Relaxed structures: RuBiO4

In RuBiO4, a fraction x of the Ru atoms was replaced by Ti. Every composition used one cell of 12 atoms with 2 of these sites, and the atoms and the lattice relaxed.

RuBiO4 (Cmcm), spin-polarized, unstable to distortion according to a learned potential, relaxed in PBEsol (VASP) (doubtful):
{"group": "Cmcm", "cell": {"a": 3.81, "b": 14.753, "c": 5.497}, "sites": [["Bi", "4c", 0, 0.3144, 0.75], ["O", "4a", 0, 0, 0], ["O", "4c", 0, 0.4069, 0.25], ["O", "8f", 0, 0.1869, 0.5157], ["Ru", "4c", 0, 0.0842, 0.75]]}

TiRuBi2O8 (Amm2), unstable to distortion according to a learned potential, relaxed in PBEsol (VASP):
{"group": "Amm2", "cell": {"a": 5.512, "b": 3.809, "c": 14.791}, "sites": [["Bi", "2a", 0, 0, 0.6916], ["Bi", "2b", 0.5, 0, 0.3163], ["O", "2a", 0, 0, 0.4075], ["O", "2b", 0.5, 0, 0.5885], ["O", "4c", 0.2417, 0, 0.8113], ["O", "4c", 0.2529, 0, 0.0019], ["O", "4c", 0.2661, 0, 0.1845], ["Ru", "2b", 0.5, 0, 0.0846], ["Ti", "2a", 0, 0, 0.9162]]}

TiBiO4 (Cmcm), unstable to distortion according to a learned potential, relaxed in PBEsol (VASP):
{"group": "Cmcm", "cell": {"a": 3.767, "b": 15.21, "c": 5.519}, "sites": [["Bi", "4c", 0, 0.3061, 0.75], ["O", "4a", 0, 0, 0], ["O", "4c", 0, 0.3973, 0.25], ["O", "8f", 0, 0.187, 0.5036], ["Ti", "4c", 0, 0.0788, 0.75]]}
